Relaxed structures: Co3Ga2

Films of Co3Ga2 with (110) faces were cut to different thicknesses. Each has the bulk's composition, and bare surfaces. The in-plane lattice was held at the bulk's, and all atoms relaxed.

The (110) surface of Co3Ga2 (P4/mmm), 4.0 Å film, spin-polarized, relaxed in PBEsol:
20
Lattice="14.386 0 0 0 3.9624 0 0 0 14.9807" pbc="T T F"
Ga 4.551 0 6.157
Ga 9.835 0 6.157
Ga 1.591 0 6.372
Ga 12.795 0 6.372
Co 7.193 0 6.492
Co 5.871 1.981 6.608
Co 8.515 1.981 6.608
Co 0 1.981 6.722
Co 3.162 1.981 6.705
Co 11.224 1.981 6.705
Co 0 0 8.258
Co 3.162 0 8.275
Co 11.224 0 8.275
Co 5.871 0 8.373
Co 8.515 0 8.373
Co 7.193 1.981 8.488
Ga 1.591 1.981 8.609
Ga 12.795 1.981 8.609
Ga 4.551 1.981 8.823
Ga 9.835 1.981 8.823

The (110) surface of Co3Ga2 (P4/mmm), 4.0 Å film, spin-polarized, relaxed in r2SCAN (doubtful):
20
Lattice="14.1856 0 0 0 4.0443 0 0 0 14.9807" pbc="T T F"
Ga 4.482 0 6.194
Ga 9.704 0 6.194
Ga 1.549 0 6.393
Ga 12.637 0 6.393
Co 7.093 0 6.501
Co 0 2.022 6.579
Co 3.045 2.022 6.561
Co 5.814 2.022 6.567
Co 8.372 2.022 6.567
Co 11.141 2.022 6.561
Co 0 0 8.402
Co 3.045 0 8.42
Co 5.814 0 8.414
Co 8.372 0 8.414
Co 11.141 0 8.42
Co 7.093 2.022 8.48
Ga 1.549 2.022 8.587
Ga 12.637 2.022 8.587
Ga 4.482 2.022 8.787
Ga 9.704 2.022 8.787

The (110) surface of Co3Ga2 (P4/mmm), 5.9 Å film, spin-polarized, relaxed in PBEsol:
30
Lattice="14.386 0 0 0 3.9624 0 0 0 16.9615" pbc="T T F"
Ga 1.433 0 6.32
Ga 4.327 0 6.265
Ga 10.059 0 6.265
Ga 12.953 0 6.32
Co 2.867 1.981 6.55
Co 11.519 1.981 6.55
Co 0 1.981 6.581
Co 5.781 1.981 6.619
Co 8.605 1.981 6.619
Co 7.193 0 6.749
Co 0 0 8.481
Co 2.884 0 8.481
Co 5.678 0 8.481
Co 8.708 0 8.481
Co 11.502 0 8.481
Ga 1.439 1.981 8.481
Ga 4.252 1.981 8.481
Co 7.193 1.981 8.481
Ga 10.134 1.981 8.481
Ga 12.947 1.981 8.481
Co 7.193 0 10.212
Co 5.781 1.981 10.342
Co 8.605 1.981 10.342
Co 0 1.981 10.38
Co 2.867 1.981 10.412
Co 11.519 1.981 10.412
Ga 1.433 0 10.641
Ga 12.953 0 10.641
Ga 4.327 0 10.696
Ga 10.059 0 10.696

The (110) surface of Co3Ga2 (P4/mmm), 7.9 Å film, spin-polarized, relaxed in PBEsol:
40
Lattice="14.386 0 0 0 3.9624 0 0 0 18.9422" pbc="T T F"
Ga 1.438 0 6.275
Ga 4.368 0 6.271
Ga 10.018 0 6.271
Ga 12.948 0 6.275
Co 2.88 1.981 6.547
Co 11.506 1.981 6.547
Co 0 1.981 6.552
Co 7.193 0 6.733
Co 5.83 1.981 6.662
Co 8.556 1.981 6.662
Co 0 0 8.479
Co 2.853 0 8.471
Co 5.707 0 8.486
Co 8.679 0 8.486
Co 11.533 0 8.471
Ga 1.426 1.981 8.466
Ga 4.26 1.981 8.471
Ga 10.126 1.981 8.471
Ga 12.96 1.981 8.466
Co 7.193 1.981 8.611
Co 7.193 0 10.332
Ga 1.426 0 10.476
Ga 4.26 0 10.471
Ga 10.126 0 10.471
Ga 12.96 0 10.476
Co 0 1.981 10.463
Co 2.853 1.981 10.471
Co 5.707 1.981 10.456
Co 8.679 1.981 10.456
Co 11.533 1.981 10.471
Co 7.193 1.981 12.209
Co 5.83 0 12.28
Co 8.556 0 12.28
Co 0 0 12.39
Co 2.88 0 12.395
Co 11.506 0 12.395
Ga 1.438 1.981 12.667
Ga 4.368 1.981 12.671
Ga 10.018 1.981 12.671
Ga 12.948 1.981 12.667

The (110) surface of Co3Ga2 (P4/mmm), 7.9 Å film, spin-polarized, relaxed in r2SCAN (doubtful):
40
Lattice="14.1856 0 0 0 4.0443 0 0 0 18.9422" pbc="T T F"
Ga 1.425 0 6.322
Ga 4.316 0 6.287
Ga 9.87 0 6.287
Ga 12.761 0 6.322
Co 7.093 0 6.543
Co 0 2.022 6.492
Co 2.854 2.022 6.461
Co 5.75 2.022 6.496
Co 8.436 2.022 6.496
Co 11.331 2.022 6.461
Co 7.093 2.022 8.414
Co 0 0 8.489
Co 2.842 0 8.464
Co 5.753 0 8.502
Co 8.432 0 8.502
Co 11.344 0 8.464
Ga 1.438 2.022 8.457
Ga 4.257 2.022 8.451
Ga 9.929 2.022 8.451
Ga 12.748 2.022 8.457
Co 5.753 2.022 10.44
Co 8.432 2.022 10.44
Ga 1.438 0 10.486
Ga 4.257 0 10.492
Co 7.093 0 10.528
Ga 9.929 0 10.492
Ga 12.748 0 10.486
Co 0 2.022 10.453
Co 2.842 2.022 10.478
Co 11.344 2.022 10.478
Co 0 0 12.45
Co 5.75 0 12.447
Co 8.436 0 12.447
Co 7.093 2.022 12.399
Co 2.854 0 12.481
Co 11.331 0 12.481
Ga 1.425 2.022 12.62
Ga 12.761 2.022 12.62
Ga 4.316 2.022 12.655
Ga 9.87 2.022 12.655
